Relaxed structures: LaYBi

In LaYBi, a fraction x of the Bi atoms was replaced by Sb. Every composition used one cell of 12 atoms with 4 of these sites, and the atoms and the lattice relaxed.

LaYBi (P4/nmm), relaxed in GAM (VASP):
{"group": "P4/nmm", "origin": 2, "cell": {"a": 4.751, "c": 9.146}, "sites": [["Bi", "2c", 0.25, 0.25, 0.2666], ["La", "2c", 0.25, 0.25, 0.6524], ["Y", "2a", 0.25, 0.75, 0]]}

LaYBi (P4/nmm), relaxed in r2SCAN+SOC (our DFT code):
{"group": "P4/nmm", "origin": 2, "cell": {"a": 4.672, "c": 8.986}, "sites": [["Bi", "2c", 0.25, 0.25, 0.2673], ["La", "2c", 0.25, 0.25, 0.6491], ["Y", "2a", 0.25, 0.75, 0]]}

La4Y4Bi3Sb (I4mm), relaxed in r2SCAN+SOC (our DFT code):
{"group": "I4mm", "cell": {"a": 6.588, "c": 17.899}, "sites": [["Bi", "2a", 0, 0, 0.6161], ["Bi", "4b", 0, 0.5, 0.3834], ["La", "2a", 0, 0, 0.4255], ["La", "2a", 0, 0, 0.9277], ["La", "4b", 0, 0.5, 0.0752], ["Sb", "2a", 0, 0, 0.1175], ["Y", "8c", 0.249, 0.249, 0.249]]}

La4Y4Bi3Sb (I4mm), relaxed in HSE06 (our DFT code):
{"group": "I4mm", "cell": {"a": 6.578, "c": 17.845}, "sites": [["Bi", "2a", 0, 0, 0.6158], ["Bi", "4b", 0, 0.5, 0.3837], ["La", "2a", 0, 0, 0.4254], ["La", "2a", 0, 0, 0.9275], ["La", "4b", 0, 0.5, 0.0753], ["Sb", "2a", 0, 0, 0.1172], ["Y", "8c", 0.2491, 0.2491, 0.249]]}

La2Y2BiSb (Imma), relaxed in GAM (VASP):
{"group": "Imma", "cell": {"a": 6.648, "b": 6.65, "c": 18.102}, "sites": [["Bi", "4e", 0, 0.25, 0.1166], ["La", "4e", 0, 0.25, 0.4259], ["La", "4e", 0, 0.25, 0.9232], ["Sb", "4e", 0, 0.25, 0.6189], ["Y", "8g", 0.25, 0.0023, 0.75]]}

La2Y2BiSb (Imma), relaxed in r2SCAN+SOC (our DFT code):
{"group": "Imma", "cell": {"a": 6.568, "b": 6.569, "c": 17.827}, "sites": [["Bi", "4e", 0, 0.25, 0.3837], ["La", "4e", 0, 0.25, 0.0731], ["La", "4e", 0, 0.25, 0.5751], ["Sb", "4e", 0, 0.25, 0.8823], ["Y", "8g", 0.25, 0.0019, 0.75]]}

La4Y4BiSb3 (I4mm), relaxed in r2SCAN+SOC (our DFT code):
{"group": "I4mm", "cell": {"a": 6.549, "c": 17.757}, "sites": [["Bi", "2a", 0, 0, 0.8834], ["La", "2a", 0, 0, 0.0757], ["La", "2a", 0, 0, 0.5738], ["La", "4b", 0, 0.5, 0.427], ["Sb", "2a", 0, 0, 0.3821], ["Sb", "4b", 0, 0.5, 0.1175], ["Y", "8c", 0.2491, 0.2491, 0.249]]}

La4Y4BiSb3 (I4mm), relaxed in HSE06 (our DFT code):
{"group": "I4mm", "cell": {"a": 6.535, "c": 17.703}, "sites": [["Bi", "2a", 0, 0, 0.8837], ["La", "2a", 0, 0, 0.0757], ["La", "2a", 0, 0, 0.5739], ["La", "4b", 0, 0.5, 0.4269], ["Sb", "2a", 0, 0, 0.3824], ["Sb", "4b", 0, 0.5, 0.1171], ["Y", "8c", 0.2491, 0.2491, 0.249]]}

LaYSb (P4/nmm), relaxed in GAM (VASP):
{"group": "P4/nmm", "origin": 2, "cell": {"a": 4.654, "c": 8.938}, "sites": [["La", "2c", 0.25, 0.25, 0.6502], ["Sb", "2c", 0.25, 0.25, 0.2627], ["Y", "2a", 0.25, 0.75, 0]]}

LaYSb (P4/nmm), relaxed in r2SCAN+SOC (our DFT code):
{"group": "P4/nmm", "origin": 2, "cell": {"a": 4.617, "c": 8.844}, "sites": [["La", "2c", 0.25, 0.25, 0.6475], ["Sb", "2c", 0.25, 0.25, 0.2646], ["Y", "2a", 0.25, 0.75, 0]]}
